Relaxed structures: Zn2SSe

Hydrostatic pressure was applied to Zn2SSe. The atoms and the lattice relaxed at each pressure.

Zn2SSe (P3m1), relaxed in LDA+U (VASP):
{"group": "P3m1", "cell": {"a": 3.808, "c": 6.262}, "sites": [["S", "1b", "1/3", "2/3", 0.1125], ["Se", "1a", 0, 0, 0.6164], ["Zn", "1a", 0, 0, 0], ["Zn", "1b", "1/3", "2/3", 0.4761]]}

Zn2SSe (P3m1), at 1 GPa, relaxed in r2SCAN (VASP):
{"group": "P3m1", "cell": {"a": 3.883, "c": 6.383}, "sites": [["S", "1b", "1/3", "2/3", 0.1128], ["Se", "1a", 0, 0, 0.6162], ["Zn", "1a", 0, 0, 0.9993], ["Zn", "1b", "1/3", "2/3", 0.4768]]}

Zn2SSe (P3m1), at 1 GPa, relaxed in LDA+U (VASP):
{"group": "P3m1", "cell": {"a": 3.792, "c": 6.238}, "sites": [["S", "1b", "1/3", "2/3", 0.1124], ["Se", "1a", 0, 0, 0.6167], ["Zn", "1a", 0, 0, 0.0001], ["Zn", "1b", "1/3", "2/3", 0.476]]}

Zn2SSe (P3m1), at 2 GPa, relaxed in r2SCAN (VASP):
{"group": "P3m1", "cell": {"a": 3.866, "c": 6.357}, "sites": [["S", "1b", "1/3", "2/3", 0.1126], ["Se", "1a", 0, 0, 0.6164], ["Zn", "1a", 0, 0, 0.9996], ["Zn", "1b", "1/3", "2/3", 0.4764]]}

Zn2SSe (P3m1), at 2 GPa, relaxed in LDA+U (VASP):
{"group": "P3m1", "cell": {"a": 3.776, "c": 6.215}, "sites": [["S", "1b", "1/3", "2/3", 0.1123], ["Se", "1a", 0, 0, 0.6169], ["Zn", "1a", 0, 0, 0.0001], ["Zn", "1b", "1/3", "2/3", 0.4758]]}

Zn2SSe (P3m1), at 4 GPa, relaxed in r2SCAN (VASP):
{"group": "P3m1", "cell": {"a": 3.834, "c": 6.311}, "sites": [["S", "1b", "1/3", "2/3", 0.1125], ["Se", "1a", 0, 0, 0.6169], ["Zn", "1a", 0, 0, 0.9996], ["Zn", "1b", "1/3", "2/3", 0.4761]]}

Zn2SSe (P3m1), at 4 GPa, relaxed in PBEsol (GPAW):
{"group": "P3m1", "cell": {"a": 3.81, "c": 6.276}, "sites": [["S", "1b", "1/3", "2/3", 0.1122], ["Se", "1a", 0, 0, 0.6173], ["Zn", "1a", 0, 0, 0.9999], ["Zn", "1b", "1/3", "2/3", 0.4757]]}

Zn2SSe (P3m1), at 4 GPa, relaxed in LDA+U (VASP):
{"group": "P3m1", "cell": {"a": 3.748, "c": 6.174}, "sites": [["S", "1b", "1/3", "2/3", 0.1121], ["Se", "1a", 0, 0, 0.6173], ["Zn", "1a", 0, 0, 0.0002], ["Zn", "1b", "1/3", "2/3", 0.4754]]}
